Computed properties of NbSnPtS6 (Cm)

The starting structure is that of PtS2 (P-3m1), with 1/3 of the Pt replaced by Sn and 1/3 of the Pt replaced by Nb in one ordered arrangement.

Method
The geometry is from PBE+D3(BJ) (VASP, 450 eV cutoff) under symmetry constraints.

Computing times, on virtual CPUs of a shared server
Method | k-points | One run
PBE+D3(BJ) (VASP) | 9×9×4 | 3.9 min on 4 CPUs
One run is the wall time to compute the 9-atom cell from scratch, at fixed geometry with those k-points, plus any analysis of its bands, orbitals and charges, which differs between methods.

The density of states is a broadened average over interpolated bands, and can be 20% or more from the value at the Fermi level itself. The formation energy's elemental references include the S8 molecule. The k-mesh alone can make changes of about 3% in the density of states, so its trend here is hardly resolved.

Structure
data_NbSnPtS6
_symmetry_space_group_name_H-M 'Cm'
_symmetry_Int_Tables_number 8
_cell_length_a 12.606
_cell_length_b 3.516
_cell_length_c 8.386
_cell_angle_alpha 90
_cell_angle_beta 105.86
_cell_angle_gamma 90
loop_
_atom_site_label
_atom_site_fract_x
_atom_site_fract_y
_atom_site_fract_z
S1 0.3015 0 0.3555
S2 0.0186 0 0.3106
S3 0.9826 0 0.7243
S4 0.6814 0 0.6204
S5 0.6485 0 0.0145
S6 0.3737 0 0.9895
Nb1 0.6537 0 0.2961
Sn1 0.3289 0 0.67
Pt1 0.0111 0 0.0191

Properties
Property | PBE+D3(BJ)
Formation energy (eV/atom) | −0.626
Volume per atom (Å³) | 19.86
Density of states at E_F (states/eV per atom) | 0.40

It has no band gap in PBE+D3(BJ), and the states at the Fermi level are mainly Nb d, S p and Pt d.